Computed properties of PbHfCSn (Pmm2)

PbHfCSn was modelled from GeSiCSn (Pmm2; itself made from SiC by substitution) by replacing Si by V, then replacing Ge by Pb, then replacing V by Hf.

PBE+D3(BJ): plane-wave DFT (VASP), gave the structure
LDA: plane-wave DFT (our DFT code), relaxed for itself

Computing times, on virtual CPUs of a shared Intel Xeon (Granite Rapids) server
Method | k-points | One run
PBE+D3(BJ) (VASP) | 11×12×4 | not given
LDA (our DFT code) | 11×12×4 | 25 s on 1 CPU
r2SCAN+rVV10 (our DFT code) | 11×12×4 | 1.8 min on 1 CPU
One run is the wall time to compute the 4-atom cell from scratch, at fixed geometry with those k-points, plus any analysis of its bands, orbitals and charges, which differs between methods.

The cell's proportions changed by 32% as it relaxed. A machine-learned potential finds that this structure, once disturbed, distorts and gains at least 93 meV per atom. The density of states is a broadened average over interpolated bands, and can be 20% or more from the value at the Fermi level itself. The formation energy's elemental references include diamond-cubic C. The Fermi velocity is from interpolated bands, which at times puts it 10 to 20% too low.

The crystal is orthorhombic (Pmm2). Its primitive cell in POSCAR format:
PbHfCSn
1.0
3.4536 0 0
0 3.6254 0
0 0 7.4023
C Hf Pb Sn
1 1 1 1
Direct
0.5 0.5 0.5081
0.5 0 0.6578
0 0 0.001
0 0.5 0.3331

Property | Method and value
Formation energy (eV/atom) | PBE+D3(BJ) gives 0.371, LDA gives 0.393
Volume per atom (Å³) | PBE+D3(BJ) gives 23.17, LDA gives 22.27
Density of states at E_F (states/eV per atom) | PBE+D3(BJ) gives 0.47, LDA gives 0.43
Mean Fermi velocity (10⁵ m/s) | PBE+D3(BJ) gives 5.1, LDA gives 5.3

It has no band gap in PBE+D3(BJ).

In PBE+D3(BJ) it is unstable against its elements.